Relaxed structures: SrAlInSnO6

In SrAlInSnO6, every Al atom was replaced by Sc, Ga or Y. Each began in the structure of SrAlInSnO6, and the atoms and the lattice relaxed within its symmetry.

SrAlInSnO6 (R3), relaxed in r2SCAN (our DFT code):
{"group": "R3", "cell": {"a": 5.361, "c": 14.678}, "sites": [["Al", "3a", 0, 0, 0.2194], ["In", "3a", 0, 0, 0.7292], ["O", "9b", 0.037, 0.3637, 0.8002], ["O", "9b", 0.1028, 0.7648, 0.2846], ["Sn", "3a", 0, 0, 0.5228], ["Sr", "3a", 0, 0, 0.9907]]}

SrAlInSnO6 (R3), relaxed in r2SCAN+D3(BJ)-ATM (our DFT code):
{"group": "R3", "cell": {"a": 5.351, "c": 14.634}, "sites": [["Al", "3a", 0, 0, 0.7806], ["In", "3a", 0, 0, 0.2709], ["O", "9b", 0.0045, 0.5682, 0.0486], ["O", "9b", 0.0069, 0.3027, 0.8664], ["Sn", "3a", 0, 0, 0.4774], ["Sr", "3a", 0, 0, 0.0096]]}

SrScInSnO6 (R3), relaxed in PBEsol (our DFT code):
{"group": "R3", "cell": {"a": 5.537, "c": 14.889}, "sites": [["In", "3a", 0, 0, 0.7293], ["O", "9b", 0.0028, 0.3178, 0.1295], ["O", "9b", 0.0946, 0.7374, 0.2861], ["Sc", "3a", 0, 0, 0.2208], ["Sn", "3a", 0, 0, 0.5225], ["Sr", "3a", 0, 0, 0.9969]]}

SrScInSnO6 (R3), relaxed in r2SCAN+D3(BJ)-ATM (our DFT code):
{"group": "R3", "cell": {"a": 5.538, "c": 14.868}, "sites": [["In", "3a", 0, 0, 0.2708], ["O", "9b", 0.0157, 0.3461, 0.5368], ["O", "9b", 0.0248, 0.595, 0.0472], ["Sc", "3a", 0, 0, 0.7795], ["Sn", "3a", 0, 0, 0.4773], ["Sr", "3a", 0, 0, 0.0039]]}

SrScInSnO6 (R3), relaxed in HSE06 (VASP):
{"group": "R3", "cell": {"a": 5.546, "c": 14.933}, "sites": [["In", "3a", 0, 0, 0.729], ["O", "9b", 0.0034, 0.3221, 0.13], ["O", "9b", 0.0955, 0.7364, 0.2857], ["Sc", "3a", 0, 0, 0.2205], ["Sn", "3a", 0, 0, 0.523], ["Sr", "3a", 0, 0, 0.997]]}

SrInGaSnO6 (R3), relaxed in PBEsol (our DFT code):
{"group": "R3", "cell": {"a": 5.438, "c": 14.748}, "sites": [["Ga", "3a", 0, 0, 0.7793], ["In", "3a", 0, 0, 0.2696], ["O", "9b", 0.0009, 0.3059, 0.869], ["O", "9b", 0.014, 0.5834, 0.0482], ["Sn", "3a", 0, 0, 0.4774], ["Sr", "3a", 0, 0, 0.0054]]}

SrInGaSnO6 (R3), relaxed in r2SCAN+D3(BJ)-ATM (our DFT code):
{"group": "R3", "cell": {"a": 5.425, "c": 14.723}, "sites": [["Ga", "3a", 0, 0, 0.7794], ["In", "3a", 0, 0, 0.2701], ["O", "9b", 0.0017, 0.3079, 0.8685], ["O", "9b", 0.0135, 0.5801, 0.0482], ["Sn", "3a", 0, 0, 0.4774], ["Sr", "3a", 0, 0, 0.0066]]}

SrInGaSnO6 (R3), relaxed in HSE06 (VASP):
{"group": "R3", "cell": {"a": 5.435, "c": 14.79}, "sites": [["Ga", "3a", 0, 0, 0.2212], ["In", "3a", 0, 0, 0.7299], ["O", "9b", 0.0246, 0.3572, 0.7981], ["O", "9b", 0.0988, 0.7508, 0.2845], ["Sn", "3a", 0, 0, 0.5228], ["Sr", "3a", 0, 0, 0.995]]}

SrYInSnO6 (R3), relaxed in PBEsol (our DFT code):
{"group": "R3", "cell": {"a": 5.695, "c": 14.987}, "sites": [["In", "3a", 0, 0, 0.7288], ["O", "9b", 0.0012, 0.3428, 0.794], ["O", "9b", 0.0852, 0.7092, 0.2864], ["Sn", "3a", 0, 0, 0.5227], ["Sr", "3a", 0, 0, 0.0006], ["Y", "3a", 0, 0, 0.223]]}

SrYInSnO6 (R3), relaxed in r2SCAN+D3(BJ)-ATM (our DFT code):
{"group": "R3", "cell": {"a": 5.702, "c": 14.949}, "sites": [["In", "3a", 0, 0, 0.2711], ["O", "9b", 0.002, 0.3419, 0.2057], ["O", "9b", 0.0431, 0.7536, 0.3803], ["Sn", "3a", 0, 0, 0.4772], ["Sr", "3a", 0, 0, 0.0002], ["Y", "3a", 0, 0, 0.777]]}

SrYInSnO6 (R3), relaxed in HSE06 (VASP):
{"group": "R3", "cell": {"a": 5.699, "c": 15.027}, "sites": [["In", "3a", 0, 0, 0.7286], ["O", "9b", 0.0085, 0.336, 0.128], ["O", "9b", 0.0869, 0.7102, 0.286], ["Sn", "3a", 0, 0, 0.5231], ["Sr", "3a", 0, 0, 0.0003], ["Y", "3a", 0, 0, 0.2226]]}

SrInGaSnO6 (R3), held on the lattice of SrAlInSnO6, relaxed in r2SCAN (our DFT code):
{"group": "R3", "cell": {"a": 5.361, "c": 14.678}, "sites": [["Ga", "3a", 0, 0, 0.7803], ["In", "3a", 0, 0, 0.2704], ["O", "9b", 0.002, 0.3067, 0.8685], ["O", "9b", 0.0125, 0.5777, 0.0476], ["Sn", "3a", 0, 0, 0.4773], ["Sr", "3a", 0, 0, 0.0072]]}

SrInGaSnO6 (R3), held on the lattice of SrAlInSnO6, relaxed in PBEsol (our DFT code):
{"group": "R3", "cell": {"a": 5.364, "c": 14.655}, "sites": [["Ga", "3a", 0, 0, 0.7802], ["In", "3a", 0, 0, 0.27], ["O", "9b", 0.0012, 0.3044, 0.8691], ["O", "9b", 0.0127, 0.5805, 0.0473], ["Sn", "3a", 0, 0, 0.4774], ["Sr", "3a", 0, 0, 0.0065]]}

SrInGaSnO6 (R3), held on the lattice of SrAlInSnO6, relaxed in r2SCAN+D3(BJ)-ATM (our DFT code):
{"group": "R3", "cell": {"a": 5.351, "c": 14.634}, "sites": [["Ga", "3a", 0, 0, 0.7804], ["In", "3a", 0, 0, 0.2704], ["O", "9b", 0.0021, 0.3064, 0.8685], ["O", "9b", 0.0123, 0.5774, 0.0474], ["Sn", "3a", 0, 0, 0.4774], ["Sr", "3a", 0, 0, 0.0076]]}

SrInGaSnO6 (R3), held on the lattice of SrAlInSnO6, relaxed in HSE06 (VASP):
{"group": "R3", "cell": {"a": 5.356, "c": 14.699}, "sites": [["Ga", "3a", 0, 0, 0.78], ["In", "3a", 0, 0, 0.2706], ["O", "9b", 0.0013, 0.3077, 0.8686], ["O", "9b", 0.0134, 0.5797, 0.0479], ["Sn", "3a", 0, 0, 0.4772], ["Sr", "3a", 0, 0, 0.0061]]}
